Relaxed structures: MgZn3O4

In MgZn3O4, one Zn atom in 12 (site 1 of 3) was replaced by Al, Fe or Ga. All runs used one cell of 32 atoms, in which the atoms and the lattice relaxed.

Al substituting for Zn (site 1 of 3) in MgZn3O4 (P3m1), 1 in 12, relaxed in PBE (VASP):
{"group": "P3m1", "cell": {"a": 6.573, "c": 10.54}, "sites": [["Al", "1a", 0, 0, 0.2508], ["Mg", "1a", 0, 0, 0.7483], ["Mg", "3d", 0.5003, 0.0007, 0.7474], ["O", "1a", 0, 0, 0.4231], ["O", "1a", 0, 0, 0.9372], ["O", "1b", "1/3", "2/3", 0.1881], ["O", "1b", "1/3", "2/3", 0.6948], ["O", "3d", 0.0004, 0.5002, 0.4414], ["O", "3d", 0.3044, 0.1522, 0.1962], ["O", "3d", 0.3316, 0.1658, 0.691], ["O", "3d", 0.5013, 0.0027, 0.9382], ["Zn", "1b", "1/3", "2/3", 0.5043], ["Zn", "1b", "1/3", "2/3", 0.997], ["Zn", "3d", 0.0037, 0.5018, 0.2519], ["Zn", "3d", 0.3322, 0.1661, 0.9988], ["Zn", "3d", 0.334, 0.167, 0.5013]]}

Fe substituting for Zn (site 1 of 3) in MgZn3O4 (P3m1), 1 in 12, spin-polarized, relaxed in PBE (VASP):
{"group": "P3m1", "cell": {"a": 6.59, "c": 10.543}, "sites": [["Fe", "1a", 0, 0, 0.2496], ["Mg", "1a", 0, 0, 0.7479], ["Mg", "3d", 0.0001, 0.5001, 0.7473], ["O", "1a", 0, 0, 0.4379], ["O", "1a", 0, 0, 0.9377], ["O", "1b", "1/3", "2/3", 0.1898], ["O", "1b", "1/3", "2/3", 0.6933], ["O", "3d", 0.3295, 0.1648, 0.191], ["O", "3d", 0.3328, 0.1664, 0.6928], ["O", "3d", 0.5, 0, 0.4418], ["O", "3d", 0.5002, 0.0004, 0.9373], ["Zn", "1b", "1/3", "2/3", 0.5028], ["Zn", "1b", "1/3", "2/3", 0.9984], ["Zn", "3d", 0.0015, 0.5008, 0.2512], ["Zn", "3d", 0.3338, 0.1669, 0.9977], ["Zn", "3d", 0.3343, 0.1672, 0.5026]]}

Ga substituting for Zn (site 1 of 3) in MgZn3O4 (P3m1), 1 in 12, relaxed in PBE (VASP):
{"group": "P3m1", "cell": {"a": 6.592, "c": 10.573}, "sites": [["Ga", "1a", 0, 0, 0.2502], ["Mg", "1a", 0, 0, 0.7481], ["Mg", "3d", 0.0001, 0.5, 0.7473], ["O", "1a", 0, 0, 0.4318], ["O", "1a", 0, 0, 0.9371], ["O", "1b", "1/3", "2/3", 0.1888], ["O", "1b", "1/3", "2/3", 0.694], ["O", "3d", 0.0004, 0.5002, 0.4422], ["O", "3d", 0.3191, 0.1596, 0.1927], ["O", "3d", 0.3323, 0.1661, 0.6922], ["O", "3d", 0.5005, 0.001, 0.9371], ["Zn", "1b", "1/3", "2/3", 0.5041], ["Zn", "1b", "1/3", "2/3", 0.9979], ["Zn", "3d", 0.004, 0.502, 0.2525], ["Zn", "3d", 0.3335, 0.1667, 0.9967], ["Zn", "3d", 0.336, 0.168, 0.5028]]}
